Relaxed structures: Ta2NbN3

The amount of Zr in Ta2NbN3 was varied, by putting it in place of one Ta atom (3-fold site) in cells of 36, 18 and 12 atoms. In each cell the atoms and the lattice relaxed.

Zr substituting for Ta (3-fold site) in Ta2NbN3 (P-6), 8.33% Zr, relaxed in PBE (VASP):
{"group": "R3", "cell": {"a": 9.081, "c": 17.562}, "sites": [["N", "9b", 0.0649, 0.5312, 0.8333], ["N", "9b", 0.0721, 0.5345, 0.5], ["N", "9b", 0.0727, 0.5352, 0.1667], ["N", "9b", 0.073, 0.5351, 0.0001], ["N", "9b", 0.0731, 0.5352, 0.6664], ["N", "9b", 0.0733, 0.5353, 0.3334], ["Nb", "9b", 0.0001, 0.6672, 0.4167], ["Nb", "9b", 0.0006, 0.6668, 0.2499], ["Ta", "3a", 0, 0, 0.3352], ["Ta", "3a", 0, 0, 0.5], ["Ta", "3a", 0, 0, 0.6667], ["Ta", "3a", 0, 0, 0.8334], ["Ta", "3a", 0, 0, 0.9982], ["Ta", "9b", 0.0001, 0.3329, 0.4167], ["Ta", "9b", 0.0006, 0.3339, 0.2499], ["Zr", "3a", 0, 0, 0.1667]]}

Zr substituting for Ta (3-fold site) in Ta2NbN3 (P-6), 16.7% Zr, relaxed in PBE (VASP):
{"group": "R3", "cell": {"a": 9.098, "c": 8.797}, "sites": [["N", "9b", 0.1981, 0.3988, 0.6668], ["N", "9b", 0.2013, 0.4057, 0.0003], ["N", "9b", 0.2021, 0.4065, 0.333], ["Nb", "9b", 0.0004, 0.667, 0.5001], ["Ta", "3a", 0, 0, 0.3365], ["Ta", "3a", 0, 0, 0.6631], ["Ta", "9b", 0.0005, 0.3334, 0.5], ["Zr", "3a", 0, 0, 0.9999]]}

Zr substituting for Ta (3-fold site) in Ta2NbN3 (P-6), 25% Zr, relaxed in PBE (VASP):
{"group": "P-6", "cell": {"a": 5.265, "c": 5.871}, "sites": [["N", "3j", 0.0029, 0.3902, 0], ["N", "3k", 0.0024, 0.4056, 0.5], ["Nb", "2i", "2/3", "1/3", 0.2497], ["Ta", "1a", 0, 0, 0], ["Ta", "2h", "1/3", "2/3", 0.2501], ["Zr", "1b", 0, 0, 0.5]]}
